Relaxed structures: TiMoN

In TiMoN, every Ti atom was replaced by Zr or Nb. Each began in the structure of TiMoN, and the atoms and the lattice relaxed within its symmetry.

TiMoN (Pmn21), relaxed in r2SCAN (our DFT code):
{"group": "Pmn2_1", "cell": {"a": 2.948, "b": 5.192, "c": 4.703}, "sites": [["Mo", "2a", 0, 0.0865, 0.7587], ["N", "2a", 0, 0.7427, 0.9952], ["Ti", "2a", 0, 0.4088, 0.2461]]}

TiMoN (Pmn21), relaxed in PBEsol (our DFT code):
{"group": "Pmn2_1", "cell": {"a": 2.936, "b": 5.149, "c": 4.673}, "sites": [["Mo", "2a", 0, 0.086, 0.7568], ["N", "2a", 0, 0.7435, 0.9964], ["Ti", "2a", 0, 0.4091, 0.2468]]}

TiMoN (Pmn21), relaxed in BEEF-vdW (VASP):
{"group": "Pmn2_1", "cell": {"a": 2.966, "b": 5.214, "c": 4.729}, "sites": [["Mo", "2a", 0, 0.0862, 0.7581], ["N", "2a", 0, 0.743, 0.9958], ["Ti", "2a", 0, 0.4091, 0.2461]]}

TiMoN (Pmn21), relaxed in r2SCAN+SOC (our DFT code):
{"group": "Pmn2_1", "cell": {"a": 2.948, "b": 5.194, "c": 4.702}, "sites": [["Mo", "2a", 0, 0.0865, 0.7586], ["N", "2a", 0, 0.7427, 0.9953], ["Ti", "2a", 0, 0.4089, 0.2461]]}

TiMoN (Pmn21), relaxed in HSE06 (our DFT code):
{"group": "Pmn2_1", "cell": {"a": 2.934, "b": 5.161, "c": 4.664}, "sites": [["Mo", "2a", 0, 0.0873, 0.7586], ["N", "2a", 0, 0.7428, 0.9949], ["Ti", "2a", 0, 0.409, 0.2465]]}

TiMoN (Pmn21), relaxed in HISS (our DFT code):
{"group": "Pmn2_1", "cell": {"a": 2.916, "b": 5.156, "c": 4.649}, "sites": [["Mo", "2a", 0, 0.0877, 0.76], ["N", "2a", 0, 0.742, 0.994], ["Ti", "2a", 0, 0.409, 0.246]]}

TiMoN (Pmn21), relaxed in LDA (SIESTA):
{"group": "Pmn2_1", "cell": {"a": 2.924, "b": 5.134, "c": 4.644}, "sites": [["Mo", "2a", 0, 0.0873, 0.7586], ["N", "2a", 0, 0.7428, 0.9963], ["Ti", "2a", 0, 0.4081, 0.2451]]}

ZrMoN (Pmn21), relaxed in PBEsol (our DFT code):
{"group": "Pmn2_1", "cell": {"a": 3.075, "b": 5.349, "c": 4.909}, "sites": [["Mo", "2a", 0, 0.0828, 0.7525], ["N", "2a", 0, 0.7659, 0.0044], ["Zr", "2a", 0, 0.4061, 0.2431]]}

ZrMoN (Pmn21), relaxed in BEEF-vdW (VASP):
{"group": "Pmn2_1", "cell": {"a": 3.111, "b": 5.41, "c": 4.975}, "sites": [["Mo", "2a", 0, 0.0837, 0.7538], ["N", "2a", 0, 0.7652, 0.0033], ["Zr", "2a", 0, 0.4059, 0.2429]]}

ZrMoN (Pmn21), relaxed in r2SCAN+SOC (our DFT code):
{"group": "Pmn2_1", "cell": {"a": 3.095, "b": 5.39, "c": 4.95}, "sites": [["Mo", "2a", 0, 0.0843, 0.7545], ["N", "2a", 0, 0.7656, 0.0028], ["Zr", "2a", 0, 0.4056, 0.2427]]}

ZrMoN (Pmn21), relaxed in HSE06 (our DFT code):
{"group": "Pmn2_1", "cell": {"a": 3.087, "b": 5.332, "c": 4.93}, "sites": [["Mo", "2a", 0, 0.0838, 0.753], ["N", "2a", 0, 0.7652, 0.0029], ["Zr", "2a", 0, 0.4059, 0.2441]]}

ZrMoN (Pmn21), relaxed in HISS (our DFT code):
{"group": "Pmn2_1", "cell": {"a": 3.087, "b": 5.3, "c": 4.931}, "sites": [["Mo", "2a", 0, 0.0832, 0.7527], ["N", "2a", 0, 0.7646, 0.0023], ["Zr", "2a", 0, 0.4068, 0.245]]}

NbMoN (Pmn21), relaxed in PBEsol (our DFT code):
{"group": "Pmn2_1", "cell": {"a": 2.99, "b": 5.219, "c": 4.814}, "sites": [["Mo", "2a", 0, 0.08, 0.7558], ["N", "2a", 0, 0.7558, 0.0034], ["Nb", "2a", 0, 0.4114, 0.2407]]}

NbMoN (Pmn21), relaxed in BEEF-vdW (VASP):
{"group": "Pmn2_1", "cell": {"a": 3.009, "b": 5.281, "c": 4.884}, "sites": [["Mo", "2a", 0, 0.0784, 0.7571], ["N", "2a", 0, 0.7551, 0.0033], ["Nb", "2a", 0, 0.4134, 0.2396]]}

NbMoN (Pmn21), relaxed in r2SCAN+SOC (our DFT code):
{"group": "Pmn2_1", "cell": {"a": 2.98, "b": 5.269, "c": 4.878}, "sites": [["Mo", "2a", 0, 0.0767, 0.7582], ["N", "2a", 0, 0.7559, 0.0039], ["Nb", "2a", 0, 0.415, 0.2379]]}

NbMoN (Pmn21), relaxed in HSE06 (our DFT code):
{"group": "Pmn2_1", "cell": {"a": 2.985, "b": 5.197, "c": 4.842}, "sites": [["Mo", "2a", 0, 0.0782, 0.7562], ["N", "2a", 0, 0.756, 0.0036], ["Nb", "2a", 0, 0.4129, 0.2403]]}

NbMoN (Pmn21), relaxed in HISS (our DFT code):
{"group": "Pmn2_1", "cell": {"a": 2.976, "b": 5.178, "c": 4.834}, "sites": [["Mo", "2a", 0, 0.0779, 0.7568], ["N", "2a", 0, 0.7557, 0.0034], ["Nb", "2a", 0, 0.4135, 0.2398]]}

NbMoN (Pmn21), relaxed in LDA (SIESTA):
{"group": "Pmn2_1", "cell": {"a": 2.979, "b": 5.201, "c": 4.795}, "sites": [["Mo", "2a", 0, 0.082, 0.7579], ["N", "2a", 0, 0.7558, 0.0035], ["Nb", "2a", 0, 0.4099, 0.2386]]}

ZrMoN (Pmn21), held on the lattice of TiMoN, relaxed in r2SCAN (our DFT code):
{"group": "Pmn2_1", "cell": {"a": 2.947, "b": 5.194, "c": 4.702}, "sites": [["Mo", "2a", 0, 0.0871, 0.762], ["N", "2a", 0, 0.7631, 0.0049], ["Zr", "2a", 0, 0.4032, 0.2331]]}

ZrMoN (Pmn21), held on the lattice of TiMoN, relaxed in PBEsol (our DFT code):
{"group": "Pmn2_1", "cell": {"a": 2.935, "b": 5.15, "c": 4.673}, "sites": [["Mo", "2a", 0, 0.0865, 0.7605], ["N", "2a", 0, 0.7633, 0.0061], ["Zr", "2a", 0, 0.4031, 0.2335]]}

ZrMoN (Pmn21), held on the lattice of TiMoN, relaxed in BEEF-vdW (VASP):
{"group": "Pmn2_1", "cell": {"a": 2.966, "b": 5.214, "c": 4.729}, "sites": [["Mo", "2a", 0, 0.0867, 0.7611], ["N", "2a", 0, 0.7628, 0.0052], ["Zr", "2a", 0, 0.4033, 0.2337]]}

ZrMoN (Pmn21), held on the lattice of TiMoN, relaxed in r2SCAN+SOC (our DFT code):
{"group": "Pmn2_1", "cell": {"a": 2.948, "b": 5.194, "c": 4.702}, "sites": [["Mo", "2a", 0, 0.0871, 0.762], ["N", "2a", 0, 0.7631, 0.0049], ["Zr", "2a", 0, 0.4032, 0.2331]]}

ZrMoN (Pmn21), held on the lattice of TiMoN, relaxed in HSE06 (our DFT code):
{"group": "Pmn2_1", "cell": {"a": 2.934, "b": 5.161, "c": 4.664}, "sites": [["Mo", "2a", 0, 0.0866, 0.7609], ["N", "2a", 0, 0.7628, 0.0048], ["Zr", "2a", 0, 0.4032, 0.2342]]}

ZrMoN (Pmn21), held on the lattice of TiMoN, relaxed in HISS (our DFT code):
{"group": "Pmn2_1", "cell": {"a": 2.915, "b": 5.157, "c": 4.65}, "sites": [["Mo", "2a", 0, 0.0865, 0.7616], ["N", "2a", 0, 0.7624, 0.0043], ["Zr", "2a", 0, 0.4034, 0.2341]]}
